Relaxed structures: Al4BSb5

In Al4BSb5, every Al atom was replaced by Ga or In. Each began in the structure of Al4BSb5, and the atoms and the lattice relaxed within its symmetry.

Al4BSb5 (R3m), relaxed in SCAN+rVV10 (VASP):
{"group": "R3m", "cell": {"a": 4.234, "c": 52.329}, "sites": [["Al", "3a", 0, 0, 0.0035], ["Al", "3a", 0, 0, 0.1987], ["Al", "3a", 0, 0, 0.601], ["Al", "3a", 0, 0, 0.7962], ["B", "3a", 0, 0, 0.399], ["Sb", "3a", 0, 0, 0.1479], ["Sb", "3a", 0, 0, 0.3553], ["Sb", "3a", 0, 0, 0.5503], ["Sb", "3a", 0, 0, 0.7453], ["Sb", "3a", 0, 0, 0.9527]]}

Al4BSb5 (R3m), relaxed in WC (SIESTA):
{"group": "R3m", "cell": {"a": 4.252, "c": 52.612}, "sites": [["Al", "3a", 0, 0, 0.2038], ["Al", "3a", 0, 0, 0.3989], ["Al", "3a", 0, 0, 0.8014], ["Al", "3a", 0, 0, 0.9965], ["B", "3a", 0, 0, 0.6009], ["Sb", "3a", 0, 0, 0.0472], ["Sb", "3a", 0, 0, 0.2548], ["Sb", "3a", 0, 0, 0.4497], ["Sb", "3a", 0, 0, 0.6447], ["Sb", "3a", 0, 0, 0.8521]]}

Ga4BSb5 (R3m), relaxed in PBEsol (our DFT code):
{"group": "R3m", "cell": {"a": 4.197, "c": 51.747}, "sites": [["B", "3a", 0, 0, 0.3991], ["Ga", "3a", 0, 0, 0.0036], ["Ga", "3a", 0, 0, 0.1987], ["Ga", "3a", 0, 0, 0.6012], ["Ga", "3a", 0, 0, 0.7962], ["Sb", "3a", 0, 0, 0.1478], ["Sb", "3a", 0, 0, 0.3552], ["Sb", "3a", 0, 0, 0.5503], ["Sb", "3a", 0, 0, 0.7452], ["Sb", "3a", 0, 0, 0.9528]]}

Ga4BSb5 (R3m), relaxed in HSE06 (our DFT code):
{"group": "R3m", "cell": {"a": 4.216, "c": 51.953}, "sites": [["B", "3a", 0, 0, 0.6011], ["Ga", "3a", 0, 0, 0.2037], ["Ga", "3a", 0, 0, 0.3988], ["Ga", "3a", 0, 0, 0.8013], ["Ga", "3a", 0, 0, 0.9964], ["Sb", "3a", 0, 0, 0.0472], ["Sb", "3a", 0, 0, 0.2547], ["Sb", "3a", 0, 0, 0.4497], ["Sb", "3a", 0, 0, 0.6449], ["Sb", "3a", 0, 0, 0.8522]]}

Ga4BSb5 (R3m), relaxed in WC (SIESTA):
{"group": "R3m", "cell": {"a": 4.231, "c": 52.146}, "sites": [["B", "3a", 0, 0, 0.3992], ["Ga", "3a", 0, 0, 0.0035], ["Ga", "3a", 0, 0, 0.1987], ["Ga", "3a", 0, 0, 0.6011], ["Ga", "3a", 0, 0, 0.7963], ["Sb", "3a", 0, 0, 0.1478], ["Sb", "3a", 0, 0, 0.3551], ["Sb", "3a", 0, 0, 0.5503], ["Sb", "3a", 0, 0, 0.7453], ["Sb", "3a", 0, 0, 0.9527]]}

In4BSb5 (R3m), relaxed in SCAN+rVV10 (VASP):
{"group": "R3m", "cell": {"a": 4.434, "c": 54.849}, "sites": [["B", "3a", 0, 0, 0.3986], ["In", "3a", 0, 0, 0.0048], ["In", "3a", 0, 0, 0.1981], ["In", "3a", 0, 0, 0.6013], ["In", "3a", 0, 0, 0.7949], ["Sb", "3a", 0, 0, 0.1473], ["Sb", "3a", 0, 0, 0.3572], ["Sb", "3a", 0, 0, 0.5504], ["Sb", "3a", 0, 0, 0.7436], ["Sb", "3a", 0, 0, 0.9538]]}

In4BSb5 (R3m), relaxed in WC (SIESTA):
{"group": "R3m", "cell": {"a": 4.463, "c": 55.346}, "sites": [["B", "3a", 0, 0, 0.6011], ["In", "3a", 0, 0, 0.2055], ["In", "3a", 0, 0, 0.3986], ["In", "3a", 0, 0, 0.802], ["In", "3a", 0, 0, 0.9951], ["Sb", "3a", 0, 0, 0.046], ["Sb", "3a", 0, 0, 0.2567], ["Sb", "3a", 0, 0, 0.4495], ["Sb", "3a", 0, 0, 0.6425], ["Sb", "3a", 0, 0, 0.8529]]}

Ga4BSb5 (R3m), held on the lattice of Al4BSb5, relaxed in r2SCAN (our DFT code):
{"group": "R3m", "cell": {"a": 4.246, "c": 52.438}, "sites": [["B", "3a", 0, 0, 0.3988], ["Ga", "3a", 0, 0, 0.0035], ["Ga", "3a", 0, 0, 0.1988], ["Ga", "3a", 0, 0, 0.6012], ["Ga", "3a", 0, 0, 0.7964], ["Sb", "3a", 0, 0, 0.1479], ["Sb", "3a", 0, 0, 0.355], ["Sb", "3a", 0, 0, 0.5503], ["Sb", "3a", 0, 0, 0.7454], ["Sb", "3a", 0, 0, 0.9527]]}

Ga4BSb5 (R3m), held on the lattice of Al4BSb5, relaxed in PBEsol (our DFT code):
{"group": "R3m", "cell": {"a": 4.222, "c": 52.337}, "sites": [["B", "3a", 0, 0, 0.3989], ["Ga", "3a", 0, 0, 0.0036], ["Ga", "3a", 0, 0, 0.1987], ["Ga", "3a", 0, 0, 0.6012], ["Ga", "3a", 0, 0, 0.7962], ["Sb", "3a", 0, 0, 0.1478], ["Sb", "3a", 0, 0, 0.3552], ["Sb", "3a", 0, 0, 0.5503], ["Sb", "3a", 0, 0, 0.7452], ["Sb", "3a", 0, 0, 0.9528]]}

Ga4BSb5 (R3m), held on the lattice of Al4BSb5, relaxed in HSE06 (our DFT code):
{"group": "R3m", "cell": {"a": 4.232, "c": 52.384}, "sites": [["B", "3a", 0, 0, 0.6012], ["Ga", "3a", 0, 0, 0.2037], ["Ga", "3a", 0, 0, 0.3988], ["Ga", "3a", 0, 0, 0.8013], ["Ga", "3a", 0, 0, 0.9964], ["Sb", "3a", 0, 0, 0.0472], ["Sb", "3a", 0, 0, 0.2547], ["Sb", "3a", 0, 0, 0.4497], ["Sb", "3a", 0, 0, 0.6448], ["Sb", "3a", 0, 0, 0.8521]]}

Ga4BSb5 (R3m), held on the lattice of Al4BSb5, relaxed in WC (SIESTA):
{"group": "R3m", "cell": {"a": 4.252, "c": 52.613}, "sites": [["B", "3a", 0, 0, 0.399], ["Ga", "3a", 0, 0, 0.0035], ["Ga", "3a", 0, 0, 0.1987], ["Ga", "3a", 0, 0, 0.6011], ["Ga", "3a", 0, 0, 0.7962], ["Sb", "3a", 0, 0, 0.1478], ["Sb", "3a", 0, 0, 0.3552], ["Sb", "3a", 0, 0, 0.5503], ["Sb", "3a", 0, 0, 0.7453], ["Sb", "3a", 0, 0, 0.9528]]}
